Orthorhombic InCuO from first principles

The starting structure is that of Cu2O (Pn-3m), with half of the Cu replaced by In in one ordered arrangement.

How was it computed?
The geometry is from LDA (VASP, 520 eV cutoff) under symmetry constraints.

Computing times, on virtual CPUs of a shared server
Method | k-points | One run
LDA (VASP) | 8×8×10 | 5.2 min on 1 CPU
rSCAN (VASP) | 8×8×10 | 4.7 min on 8 CPUs
One run is the wall time to compute the 6-atom cell from scratch, at fixed geometry with those k-points, plus any analysis of its bands, orbitals and charges, which differs between methods.

A machine-learned potential finds that this structure, once disturbed, distorts and gains at least 29 meV per atom. The density of states is a broadened average over interpolated bands, and can be 20% or more from the value at the Fermi level itself.

Where are the atoms?
{"space_group": "Cmme (No. 67)", "abc_angstrom": [5.868, 8.499, 3.903], "angles": [90, 90, 90], "sites": [["O", "4g", 0, 0.75, 0.2317], ["Cu", "4f", 0.25, 0.25, 0.5], ["In", "4c", 0, 0, 0]]}

What is known of its stability?
At 0 K, local-orbital PBE in the program SIESTA finds a vibration that is very soft or unstable.

What does the calculation predict?
Method | Formation energy (eV/atom) | Volume per atom (Å³) | Density of states at E_F (states/eV per atom)
LDA | −0.600 | 16.22 | 0.10

It has no band gap in LDA. Local-orbital PBE in the program SIESTA disagrees on the volume per atom, giving 18.69 Å³. The machine-learned potential SevenNet-l3i5 has no result, as it relaxes the crystal to another structure.